Relaxed structures: CoFe

Films of CoFe with (010) faces were cut to different thicknesses. Each has the bulk's composition, and bare surfaces. Indices refer to the conventional cell of the ordered crystal (Cmmm). On the cubic axes of the simpler crystal in which Fe and Co aren't told apart, (010) is of the type {110}. The in-plane lattice was held at the bulk's, and all atoms relaxed.

The (010) surface of CoFe (Cmmm), 4.0 Å film, spin-polarized, relaxed in PBEsol (VASP):
4
Lattice="3.9386 0 0 0 2.7789 0 0 0 14.9876" pbc="T T F"
Fe 1.969 0 6.482
Co 0 1.389 6.581
Co 0 0 8.407
Fe 1.969 1.389 8.505

The (010) surface of CoFe (Cmmm), 8.0 Å film, spin-polarized, relaxed in PBEsol (VASP):
8
Lattice="3.9386 0 0 0 2.7789 0 0 0 18.9627" pbc="T T F"
Fe 1.969 0 6.441
Co 0 1.389 6.595
Co 0 0 8.478
Fe 1.969 1.389 8.476
Fe 1.969 0 10.486
Co 0 1.389 10.485
Co 0 0 12.368
Fe 1.969 1.389 12.522

The (010) surface of CoFe (Cmmm), 11.9 Å film, spin-polarized, relaxed in PBEsol (VASP):
12
Lattice="3.9386 0 0 0 2.7789 0 0 0 22.9378" pbc="T T F"
Fe 1.969 0 6.449
Co 0 1.389 6.598
Co 0 0 8.489
Fe 1.969 1.389 8.468
Fe 1.969 0 10.467
Co 0 1.389 10.479
Co 0 0 12.459
Fe 1.969 1.389 12.471
Co 0 1.389 14.448
Fe 1.969 0 14.47
Co 0 0 16.34
Fe 1.969 1.389 16.489

The (010) surface of CoFe (Cmmm), 15.9 Å film, spin-polarized, relaxed in PBEsol (VASP):
16
Lattice="3.9386 0 0 0 2.7789 0 0 0 26.9129" pbc="T T F"
Fe 1.969 0 6.447
Co 0 1.389 6.597
Co 0 0 8.488
Fe 1.969 1.389 8.465
Fe 1.969 0 10.466
Co 0 1.389 10.479
Co 0 0 12.466
Fe 1.969 1.389 12.463
Co 0 1.389 14.447
Fe 1.969 0 14.45
Co 0 0 16.434
Fe 1.969 1.389 16.447
Fe 1.969 0 18.448
Co 0 1.389 18.425
Co 0 0 20.316
Fe 1.969 1.389 20.466
